Relaxed structures: VOF3

Biaxial strain was applied to VOF3 in the (100) plane. Positive strain is tensile. Indices refer to the conventional cell of the ordered crystal (Pnc2). The atoms and the rest of the lattice relaxed, so that the only stress is the imposed one.

VOF3 (Pnc2), unstable to distortion according to a learned potential, relaxed in PBE+D3(BJ) (VASP):
{"group": "Pnc2", "cell": {"a": 4.879, "b": 4.924, "c": 11.492}, "sites": [["F", "4c", 0.134, 0.7343, 0.6852], ["F", "4c", 0.1839, 0.7256, 0.4503], ["F", "4c", 0.4049, 0.237, 0.8257], ["O", "4c", 0.2963, 0.1769, 0.0442], ["V", "2a", 0, 0, 0.0898], ["V", "2b", 0.5, 0, 0.9318]]}

VOF3 (Pnc2), -1.5% biaxial strain in the (100) plane, relaxed in PBE+D3(BJ) (VASP):
{"group": "Pnc2", "cell": {"a": 4.891, "b": 4.851, "c": 11.321}, "sites": [["F", "4c", 0.1333, 0.738, 0.6874], ["F", "4c", 0.1843, 0.7289, 0.4495], ["F", "4c", 0.403, 0.2393, 0.8234], ["O", "4c", 0.2963, 0.1794, 0.045], ["V", "2a", 0, 0, 0.0906], ["V", "2b", 0.5, 0, 0.9313]]}

VOF3 (Pnc2), -0.75% biaxial strain in the (100) plane, relaxed in PBE+D3(BJ) (VASP):
{"group": "Pnc2", "cell": {"a": 4.885, "b": 4.888, "c": 11.407}, "sites": [["F", "4c", 0.1336, 0.7361, 0.6863], ["F", "4c", 0.1841, 0.7272, 0.4499], ["F", "4c", 0.404, 0.2381, 0.8246], ["O", "4c", 0.2963, 0.1781, 0.0446], ["V", "2a", 0, 0, 0.0902], ["V", "2b", 0.5, 0, 0.9315]]}

VOF3 (Pnc2), +0.75% biaxial strain in the (100) plane, relaxed in PBE+D3(BJ) (VASP):
{"group": "Pnc2", "cell": {"a": 4.875, "b": 4.961, "c": 11.579}, "sites": [["F", "4c", 0.1342, 0.7325, 0.684], ["F", "4c", 0.1836, 0.7239, 0.4507], ["F", "4c", 0.4062, 0.2359, 0.8269], ["O", "4c", 0.2963, 0.1755, 0.0438], ["V", "2a", 0, 0, 0.0893], ["V", "2b", 0.5, 0, 0.9322]]}

VOF3 (Pnc2), +1.5% biaxial strain in the (100) plane, relaxed in PBE+D3(BJ) (VASP):
{"group": "Pnc2", "cell": {"a": 4.868, "b": 4.998, "c": 11.666}, "sites": [["F", "4c", 0.1348, 0.7306, 0.683], ["F", "4c", 0.1836, 0.7224, 0.4511], ["F", "4c", 0.4066, 0.2345, 0.828], ["O", "4c", 0.2963, 0.1743, 0.0435], ["V", "2a", 0, 0, 0.0888], ["V", "2b", 0.5, 0, 0.9324]]}

VOF3 (Pnc2), +1.5% biaxial strain in the (100) plane, other dimensions held, relaxed in PBE+D3(BJ) (VASP):
{"group": "Pnc2", "cell": {"a": 4.879, "b": 4.998, "c": 11.666}, "sites": [["F", "4c", 0.1338, 0.7308, 0.6827], ["F", "4c", 0.1831, 0.7218, 0.4511], ["F", "4c", 0.4084, 0.235, 0.8283], ["O", "4c", 0.2964, 0.1741, 0.0435], ["V", "2a", 0, 0, 0.0885], ["V", "2b", 0.5, 0, 0.9327]]}
